Relaxed structures: Y2Zr2O7

In Y2Zr2O7, every Y atom was replaced by La or Lu. Each began in the structure of Y2Zr2O7, and the atoms and the lattice relaxed within its symmetry.

Y2Zr2O7 (C2/m), relaxed in r2SCAN:
{"group": "C2/m", "cell": {"a": 6.941, "b": 9.44, "c": 5.564, "beta": 99.83}, "sites": [["O", "2c", 0, 0, 0.5], ["O", "4i", 0.058, 0.5, 0.2685], ["O", "8j", 0.2328, 0.1742, 0.2009], ["Y", "4g", 0, 0.3087, 0], ["Zr", "4i", 0.2431, 0.5, 0.5993]]}

La2Zr2O7 (C2/m), relaxed in r2SCAN:
{"group": "C2/m", "cell": {"a": 7.189, "b": 10.042, "c": 5.651, "beta": 100.51}, "sites": [["La", "4g", 0, 0.3073, 0], ["O", "2c", 0, 0, 0.5], ["O", "4i", 0.0588, 0.5, 0.2805], ["O", "8j", 0.2327, 0.1642, 0.2056], ["Zr", "4i", 0.2469, 0.5, 0.5978]]}

Lu2Zr2O7 (C2/m), relaxed in PBEsol:
{"group": "C2/m", "cell": {"a": 6.826, "b": 9.245, "c": 5.517, "beta": 99.94}, "sites": [["Lu", "4g", 0, 0.3104, 0], ["O", "2c", 0, 0, 0.5], ["O", "4i", 0.0576, 0.5, 0.2642], ["O", "8j", 0.2324, 0.1776, 0.1987], ["Zr", "4i", 0.2422, 0.5, 0.6011]]}

La2Zr2O7 (C2/m), held on the lattice of Y2Zr2O7, relaxed in r2SCAN:
{"group": "C2/m", "cell": {"a": 6.941, "b": 9.44, "c": 5.564, "beta": 99.83}, "sites": [["La", "4g", 0, 0.2999, 0], ["O", "2c", 0, 0, 0.5], ["O", "4i", 0.0536, 0.5, 0.2705], ["O", "8j", 0.2435, 0.1774, 0.2308], ["Zr", "4i", 0.2389, 0.5, 0.5846]]}

La2Zr2O7 (C2/m), held on the lattice of Y2Zr2O7, relaxed in PBEsol:
{"group": "C2/m", "cell": {"a": 6.903, "b": 9.391, "c": 5.539, "beta": 99.75}, "sites": [["La", "4g", 0, 0.3005, 0], ["O", "2c", 0, 0, 0.5], ["O", "4i", 0.0529, 0.5, 0.2696], ["O", "8j", 0.2435, 0.1779, 0.2297], ["Zr", "4i", 0.2383, 0.5, 0.5852]]}
